Relaxed structures: AgSbCl4

Biaxial strain was applied to AgSbCl4 in the (100) plane. Positive strain is tensile. Indices refer to the conventional cell of the ordered crystal (C2/m). The atoms and the rest of the lattice relaxed, so that the only stress is the imposed one.

AgSbCl4 (C2/m), unstable to distortion according to a learned potential, relaxed in PBE+D3(BJ) (VASP):
{"group": "C2/m", "cell": {"a": 11.832, "b": 3.943, "c": 6.99, "beta": 99.36}, "sites": [["Ag", "2a", 0, 0, 0], ["Cl", "4i", 0.1182, 0.5, 0.8541], ["Cl", "4i", 0.1327, 0, 0.3913], ["Sb", "2d", 0, 0.5, 0.5]]}

AgSbCl4 (C2/m), +1% biaxial strain in the (100) plane, relaxed in PBE+D3(BJ) (VASP):
{"group": "C2/m", "cell": {"a": 11.718, "b": 3.982, "c": 7.06, "beta": 99.52}, "sites": [["Ag", "2a", 0, 0, 0], ["Cl", "4i", 0.1168, 0.5, 0.8534], ["Cl", "4i", 0.1324, 0, 0.3924], ["Sb", "2d", 0, 0.5, 0.5]]}

AgSbCl4 (C2/m), +2% biaxial strain in the (100) plane, relaxed in PBE+D3(BJ) (VASP):
{"group": "C2/m", "cell": {"a": 11.6, "b": 4.022, "c": 7.13, "beta": 99.7}, "sites": [["Ag", "2a", 0, 0, 0], ["Cl", "4i", 0.1154, 0.5, 0.8527], ["Cl", "4i", 0.1322, 0, 0.3937], ["Sb", "2d", 0, 0.5, 0.5]]}

AgSbCl4 (C2/m), +3% biaxial strain in the (100) plane, relaxed in PBE+D3(BJ) (VASP):
{"group": "C2/m", "cell": {"a": 11.479, "b": 4.061, "c": 7.2, "beta": 99.86}, "sites": [["Ag", "2a", 0, 0, 0], ["Cl", "4i", 0.114, 0.5, 0.8518], ["Cl", "4i", 0.1321, 0, 0.395], ["Sb", "2d", 0, 0.5, 0.5]]}

AgSbCl4 (C2/m), +3% biaxial strain in the (100) plane, other dimensions held, relaxed in PBE+D3(BJ) (VASP):
{"group": "C2/m", "cell": {"a": 11.841, "b": 4.061, "c": 7.2, "beta": 99.64}, "sites": [["Ag", "2a", 0, 0, 0], ["Cl", "4i", 0.1103, 0.5, 0.8512], ["Cl", "4i", 0.13, 0, 0.3981], ["Sb", "2d", 0, 0.5, 0.5]]}
